Relaxed structures: Ba2SrUO6

In Ba2SrUO6, every Ba atom was replaced by Mg or Ca. Each began in the structure of Ba2SrUO6, and the atoms and the lattice relaxed within its symmetry.

Ba2SrUO6 (R-3), relaxed in r2SCAN:
{"group": "R-3", "cell": {"a": 6.332, "c": 15.066}, "sites": [["Ba", "6c", 0, 0, 0.254], ["O", "18f", 0.0353, 0.4365, 0.246], ["Sr", "3a", 0, 0, 0], ["U", "3b", 0, 0, 0.5]]}

Ba2SrUO6 (R-3), relaxed in PBEsol+U+D4:
{"group": "R-3", "cell": {"a": 6.271, "c": 14.867}, "sites": [["Ba", "6c", 0, 0, 0.2543], ["O", "18f", 0.0348, 0.4323, 0.247], ["Sr", "3a", 0, 0, 0], ["U", "3b", 0, 0, 0.5]]}

Mg2SrUO6 (R-3), relaxed in PBEsol:
{"group": "R-3", "cell": {"a": 5.63, "c": 15.103}, "sites": [["Mg", "6c", 0, 0, 0.3003], ["O", "18f", 0.0323, 0.6317, 0.0786], ["Sr", "3a", 0, 0, 0], ["U", "3b", 0, 0, 0.5]]}

Mg2SrUO6 (R-3), relaxed in PBEsol+U+D4:
{"group": "R-3", "cell": {"a": 5.612, "c": 15.079}, "sites": [["Mg", "6c", 0, 0, 0.2997], ["O", "18f", 0.0312, 0.6324, 0.0786], ["Sr", "3a", 0, 0, 0], ["U", "3b", 0, 0, 0.5]]}

Ca2SrUO6 (R-3), relaxed in PBEsol:
{"group": "R-3", "cell": {"a": 5.988, "c": 14.992}, "sites": [["Ca", "6c", 0, 0, 0.2861], ["O", "18f", 0.0073, 0.7305, 0.5863], ["Sr", "3a", 0, 0, 0], ["U", "3b", 0, 0, 0.5]]}

Ca2SrUO6 (R-3), relaxed in PBEsol+U+D4:
{"group": "R-3", "cell": {"a": 5.968, "c": 14.946}, "sites": [["Ca", "6c", 0, 0, 0.2853], ["O", "18f", 0.0078, 0.7293, 0.5863], ["Sr", "3a", 0, 0, 0], ["U", "3b", 0, 0, 0.5]]}
